Relaxed structures: Sn3GeSi2N8

In Sn3GeSi2N8, a fraction x of the Sn atoms was replaced by Zr. Every composition used one cell of 14 atoms with 3 of these sites, and the atoms and the lattice relaxed.

Zr2SnGeSi2N8 (Pm), unstable to distortion according to a learned potential, relaxed in PBE (VASP):
{"group": "Pm", "cell": {"a": 8.022, "b": 3.213, "c": 8.314, "beta": 114.49}, "sites": [["Ge", "1a", 0.2523, 0, 0.8531], ["N", "1a", 0.0104, 0, 0.6768], ["N", "1a", 0.3163, 0, 0.278], ["N", "1a", 0.3656, 0, 0.6996], ["N", "1a", 0.7214, 0, 0.9913], ["N", "1b", 0.3031, 0.5, 0.9882], ["N", "1b", 0.6261, 0.5, 0.3159], ["N", "1b", 0.6607, 0.5, 0.6983], ["N", "1b", 0.9993, 0.5, 0.3592], ["Si", "1a", 0.6007, 0, 0.7631], ["Si", "1b", 0.3886, 0.5, 0.2226], ["Sn", "1b", 0.7446, 0.5, 0.1425], ["Zr", "1a", 0.1701, 0, 0.4382], ["Zr", "1b", 0.8409, 0.5, 0.5732]]}
